Computed properties of BaGeZr2O6 (Pmm2)

This crystal was modelled from CaPbZr2O6 (Pmm2; itself made from PbTiO3 by substitution) by replacing Ca by Ba, then replacing Pb by Ge.

Method
The geometry is from PBE (VASP, 520 eV cutoff) under symmetry constraints. Single-point runs followed with the hybrid HSE06@PBE (GPAW). Values from the machine-learned potential SevenNet-l3i5 follow a separate relaxation.

Computing times, on virtual CPUs of a shared server
Method | k-points | One run
PBE (VASP) | 7×3×6 | not given
HSE06@PBE (GPAW) | 4×2×4 | 4 min on 4 CPUs
SevenNet-l3i5 | n/a | under 1 s on 1 CPU
One run is the wall time to compute the 10-atom cell from scratch, at fixed geometry with those k-points, plus any analysis of its bands, orbitals and charges, which differs between methods.

A machine-learned potential finds that this structure, once disturbed, distorts and gains at least 50 meV per atom.

Structure
Orthorhombic, Pmm2 (No. 25), with a = 4.198 Å, b = 8.361 Å, c = 4.251 Å
O 1c (1/2, 0, 0.482), 2g (0, 0.281, 0.506), 2h (1/2, 0.228, 0.983), 1d (1/2, 1/2, 0.551)
Ba 1a (0, 0, 0.950)
Zr 2h (1/2, 0.253, 0.447)
Ge 1b (0, 1/2, 0.764)

Ge has 4 O at 2.13 to 2.29 Å.

Properties
Band gap (eV): PBE gives 3.22, HSE06@PBE gives 4.67
Formation energy (eV/atom): PBE gives −2.815, SevenNet-l3i5 gives −2.747
Volume per atom (Å³): PBE gives 14.92, SevenNet-l3i5 gives 15.16
Harmonic-mean electron mass (m_e): PBE gives 1.013

In PBE the gap is indirect; the valence edge is mainly O p and Ge s; the conduction edge is mainly Zr d. mBJ in the program VASP has no result, as it failed a test of convergence.

Stability
At 0 K, SevenNet-l3i5 finds it unstable, with imaginary vibration at the zone centre (down to 186i cm⁻¹).